Relaxed structures: SmRh2

The amount of Cu in SmRh2 was varied, by putting it in place of one Rh atom in cells of 24 and 6 atoms. In each cell the atoms and the lattice relaxed.

SmRh2 (Fd-3m), spin-polarized, relaxed in PBEsol (VASP):
{"group": "Fd-3m", "origin": 2, "cell": {"a": 7.489}, "sites": [["Rh", "16d", 0, 0, 0.5], ["Sm", "8a", 0.125, 0.125, 0.125]]}

SmRh2 (Fd-3m), spin-polarized, relaxed in BEEF-vdW (VASP):
{"group": "Fd-3m", "origin": 2, "cell": {"a": 7.687}, "sites": [["Rh", "16d", 0, 0, 0.5], ["Sm", "8a", 0.125, 0.125, 0.125]]}

SmRh2 (Fd-3m), spin-polarized, relaxed in LDA+U (our DFT code) (doubtful: the cells may be in different spin or electronic states, so their differences needn't come from the stated change):
{"group": "Fd-3m", "origin": 2, "cell": {"a": 7.457}, "sites": [["Rh", "16d", 0, 0, 0.5], ["Sm", "8a", 0.125, 0.125, 0.125]]}

SmRh2 (Fd-3m), spin-polarized, relaxed in r2SCAN (our DFT code):
{"group": "Fd-3m", "origin": 2, "cell": {"a": 7.572}, "sites": [["Rh", "16d", 0, 0, 0.5], ["Sm", "8a", 0.125, 0.125, 0.125]]}

SmRh2 (Fd-3m), spin-polarized, relaxed in HSE06 (our DFT code):
{"group": "Fd-3m", "origin": 2, "cell": {"a": 7.549}, "sites": [["Rh", "16d", 0, 0, 0.5], ["Sm", "8a", 0.125, 0.125, 0.125]]}

Cu substituting for Rh in SmRh2 (Fd-3m), 25% Cu, spin-polarized, relaxed in PBEsol (VASP):
{"group": "R-3m", "cell": {"a": 5.361, "c": 12.394}, "sites": [["Cu", "3a", 0, 0, 0], ["Rh", "9d", 0, 0.5, 0.5], ["Sm", "6c", 0, 0, 0.3753]]}

Cu substituting for Rh in SmRh2 (Fd-3m), 25% Cu, spin-polarized, relaxed in BEEF-vdW (VASP):
{"group": "R-3m", "cell": {"a": 5.5, "c": 12.806}, "sites": [["Cu", "3a", 0, 0, 0], ["Rh", "9d", 0, 0.5, 0.5], ["Sm", "6c", 0, 0, 0.3749]]}

Cu substituting for Rh in SmRh2 (Fd-3m), 25% Cu, spin-polarized, relaxed in LDA+U (our DFT code) (doubtful: the cells may be in different spin or electronic states, so their differences needn't come from the stated change):
{"group": "R-3m", "cell": {"a": 5.348, "c": 12.211}, "sites": [["Cu", "3a", 0, 0, 0], ["Rh", "9d", 0, 0.5, 0.5], ["Sm", "6c", 0, 0, 0.3724]]}

Cu substituting for Rh in SmRh2 (Fd-3m), 25% Cu, spin-polarized, relaxed in r2SCAN (VASP):
{"group": "R-3m", "cell": {"a": 5.444, "c": 12.47}, "sites": [["Cu", "3a", 0, 0, 0], ["Rh", "9d", 0, 0.5, 0.5], ["Sm", "6c", 0, 0, 0.3766]]}
